Computed properties of Hf7Ni6 (R-3m)

Hf7Ni6 was derived from Ti7Ni6 (R-3m) by replacing Ti by Hf.

r2SCAN: meta-GGA DFT (our DFT code), gave the structure
HSE06: hybrid DFT (our DFT code), relaxed for itself
PBEsol: plane-wave DFT (our DFT code), relaxed for itself
SevenNet-l3i5: machine-learned potential, relaxed for itself

Computing times, on virtual CPUs of a shared AMD EPYC server
Method | k-points | One run
r2SCAN (our DFT code) | 8×8×8 | 2.4 min on 2 CPUs
r2SCAN (VASP) | 8×8×8 | not given
PBEsol (our DFT code) | 8×8×8 | 2.3 min on 1 CPU
r2SCAN (our DFT code, second run) | 8×8×8 | 55 s on 2 CPUs
HSE06 (our DFT code) | 8×8×8 | 2 min on 16 CPUs
SevenNet-l3i5 | n/a | under 1 s on 1 CPU
One run is the wall time to compute the 13-atom cell from scratch, at fixed geometry with those k-points, plus any analysis of its bands, orbitals and charges, which differs between methods.

The properties listed below are for a state with no moment on Ni. HSE06 tends to make a metal's bands too wide and its moments too large, so a GGA is often nearer to measurement. The density of states is a broadened average over interpolated bands, and can be 20% or more from the value at the Fermi level itself.

Trigonal, R-3m (No. 166, hexagonal axes), with a = 5.108 Å, c = 27.545 Å
Hf 3a (0, 0, 0), 6c (0, 0, 0.1662), 6c (0, 0, 0.3377), 6c (0, 0, 0.4473)
Ni 18h (0.3384, 0.1692, 0.0781)

Formation energy (eV/atom): r2SCAN gives −0.325, HSE06 gives −0.264, PBEsol gives −0.372, SevenNet-l3i5 gives −0.371
Volume per atom (Å³): r2SCAN gives 15.96, HSE06 gives 16.22, PBEsol gives 15.61, SevenNet-l3i5 gives 16.45
Bulk modulus (GPa): SevenNet-l3i5 gives 131
Density of states within 0.4 eV of E_F (states/eV per atom): r2SCAN gives 0.94, HSE06 gives 0.71, PBEsol gives 0.97

It has no band gap in r2SCAN, and the states at the Fermi level are mainly Hf d and Ni d. It has none in HSE06 either.

At 0 K, SevenNet-l3i5 finds no imaginary vibration in a supercell of 52 atoms.